Relaxed structures: TiWCo4

Biaxial strain was applied to TiWCo4 in the (111) plane. Positive strain is tensile. The atoms and the rest of the lattice relaxed, so that the only stress is the imposed one.

TiWCo4 (F-43m), spin-polarized, unstable to distortion according to a learned potential, relaxed in r2SCAN (VASP) (doubtful):
{"group": "F-43m", "cell": {"a": 6.654}, "sites": [["Co", "16e", 0.1252, 0.1252, 0.3748], ["Ti", "4d", 0.25, 0.25, 0.75], ["W", "4a", 0, 0, 0]]}

TiWCo4 (F-43m), +0.75% biaxial strain in the (111) plane, spin-polarized, relaxed in PBE (VASP):
{"group": "R3m", "cell": {"a": 4.715, "c": 11.403}, "sites": [["Co", "3a", 0, 0, 0.3751], ["Co", "9b", 0.167, 0.3341, 0.2081], ["Ti", "3a", 0, 0, 0.7496], ["W", "3a", 0, 0, 0.001]]}

TiWCo4 (F-43m), +1.5% biaxial strain in the (111) plane, spin-polarized, relaxed in PBE (VASP):
{"group": "R3m", "cell": {"a": 4.75, "c": 11.345}, "sites": [["Co", "3a", 0, 0, 0.3749], ["Co", "9b", 0.167, 0.3341, 0.2079], ["Ti", "3a", 0, 0, 0.7493], ["W", "3a", 0, 0, 0.002]]}

TiWCo4 (F-43m), +2.25% biaxial strain in the (111) plane, spin-polarized, relaxed in PBE (VASP):
{"group": "R3m", "cell": {"a": 4.785, "c": 11.288}, "sites": [["Co", "3a", 0, 0, 0.3747], ["Co", "9b", 0.167, 0.3341, 0.2078], ["Ti", "3a", 0, 0, 0.7491], ["W", "3a", 0, 0, 0.0029]]}

TiWCo4 (F-43m), +2.25% biaxial strain in the (111) plane, spin-polarized, relaxed in r2SCAN (VASP) (doubtful):
{"group": "R3m", "cell": {"a": 4.811, "c": 11.345}, "sites": [["Co", "3a", 0, 0, 0.3748], ["Co", "9b", 0.0006, 0.5003, 0.875], ["Ti", "3a", 0, 0, 0.7493], ["W", "3a", 0, 0, 0.0009]]}

TiWCo4 (F-43m), +2.25% biaxial strain in the (111) plane, other dimensions held, spin-polarized, relaxed in PBE (VASP):
{"group": "R3m", "cell": {"a": 4.785, "c": 11.464}, "sites": [["Co", "3a", 0, 0, 0.3744], ["Co", "9b", 0.167, 0.3341, 0.2076], ["Ti", "3a", 0, 0, 0.7497], ["W", "3a", 0, 0, 0.0031]]}
